Computed properties of La2HgGeO6 (P4/mmm)

La2HgGeO6 was modelled from La2CdGeO6 (P4/mmm; itself made from LaCoO3 by substitution) by replacing Cd by Hg.

We optimised the atoms and lattice with plane-wave PBEsol in GPAW, keeping the symmetry. We then ran r2SCAN (VASP) on the result. For comparison we relaxed it with the machine-learned potential MACE-MPA-0.

Computing times, on virtual CPUs of a shared server
Method | k-points | One run
PBEsol (GPAW) | 7×7×4 | 2.8 min on 4 CPUs
r2SCAN (VASP) | 7×7×4 | not given
MACE-MPA-0 | n/a | under 1 s on 1 CPU
One run is the wall time to compute the 10-atom cell from scratch, at fixed geometry with those k-points, plus any analysis of its bands, orbitals and charges, which differs between methods.

A machine-learned potential finds that this structure, once disturbed, distorts and gains at least 428 meV per atom. The density of states is a broadened average over interpolated bands, and can be 20% or more from the value at the Fermi level itself.

The crystal is tetragonal (P4/mmm). Its primitive cell in POSCAR format:
La2HgGeO6
1.0
4.0817 0 0
0 4.0817 0
0 0 8.1578
O Ge Hg La
6 1 1 2
Direct
0 0 0.2179
0.5 0 0
0 0.5 0
0 0 0.7821
0.5 0 0.5
0 0.5 0.5
0 0 0
0 0 0.5
0.5 0.5 0.2536
0.5 0.5 0.7464

At 0 K, MACE-MPA-0 finds it unstable, with imaginary vibration at the zone centre (down to 237i cm⁻¹).

Formation energy (eV/atom): PBEsol gives −1.948, MACE-MPA-0 gives −2.063
Volume per atom (Å³): PBEsol gives 13.59, MACE-MPA-0 gives 13.84
Density of states at E_F (states/eV per atom): PBEsol gives 0.32, r2SCAN gives 0.42

It has no band gap in PBEsol, and the states at the Fermi level are mainly La f.